Relaxed structures: SnSi5C6

In SnSi5C6, one C atom in 12 (site 4 of 4) was replaced by B or N. All runs used one cell of 24 atoms, in which the atoms and the lattice relaxed.

SnSi5C6 (R3), relaxed in PBE (VASP):
{"group": "R3", "cell": {"a": 5.497, "c": 15.616}, "sites": [["C", "3a", 0, 0, 0.0316], ["C", "3a", 0, 0, 0.3723], ["C", "3a", 0, 0, 0.7117], ["C", "9b", 0.0037, 0.6341, 0.2111], ["Si", "3a", 0, 0, 0.4989], ["Si", "3a", 0, 0, 0.836], ["Si", "9b", 0.0039, 0.6623, 0.3328], ["Sn", "3a", 0, 0, 0.1677]]}

B substituting for C (site 4 of 4) in SnSi5C6 (R3), 1 in 12, relaxed in PBE (VASP):
24
Lattice="-5.5239 0 0 -2.7619 4.7838 0 2.7619 1.5946 -10.5011" pbc="T T T"
Si 0.93 1.627 -10.499
Si -1.818 3.165 -10.499
Si 0.888 4.776 -10.499
C -2.762 1.595 -9.964
C -2.762 4.784 -9.884
C 0 3.189 -9.807
Si 0 3.189 -7.875
Si -2.762 4.784 -7.928
Sn -2.762 1.595 -7.823
C 0.7 1.578 -7.2
C -1.745 3.389 -7.2
C -4.479 4.601 -7.2
Si 0.847 1.573 -5.295
Si -1.823 3.264 -5.295
Si -4.548 4.731 -5.295
C -5.524 3.189 -4.749
B -2.762 1.595 -4.63
C -2.762 4.784 -4.538
Si -2.762 1.595 -2.603
Sn -5.524 3.189 -2.616
Si -2.762 4.784 -2.572
C -4.509 1.442 -1.891
C -2.021 3.184 -1.891
C -4.518 4.942 -1.891

N substituting for C (site 4 of 4) in SnSi5C6 (R3), 1 in 12, relaxed in PBE (VASP):
24
Lattice="-5.4965 0 0 -2.7482 4.7601 0 2.7482 1.5867 -10.4117" pbc="T T T"
C -2.748 1.587 -9.937
C -2.748 4.76 -9.805
C 0 3.173 -9.709
Sn -2.748 1.587 -7.806
Si 0 3.173 -7.762
Si -2.748 4.76 -7.822
C 0.728 1.569 -7.101
C -1.753 3.345 -7.101
C -4.471 4.606 -7.101
Si 0.845 1.565 -5.221
Si -1.816 3.245 -5.221
Si -4.526 4.71 -5.221
C -5.496 3.173 -4.702
N -2.748 1.587 -4.572
C -2.748 4.76 -4.492
Si -2.748 1.587 -2.608
Sn -5.496 3.173 -2.587
Si -2.748 4.76 -2.563
C -4.468 1.431 -1.921
C -2.023 3.153 -1.921
C -4.502 4.935 -1.921
Si -1.833 0.041 -0.013
Si -4.545 1.567 -0.013
Si -1.867 3.152 -0.013
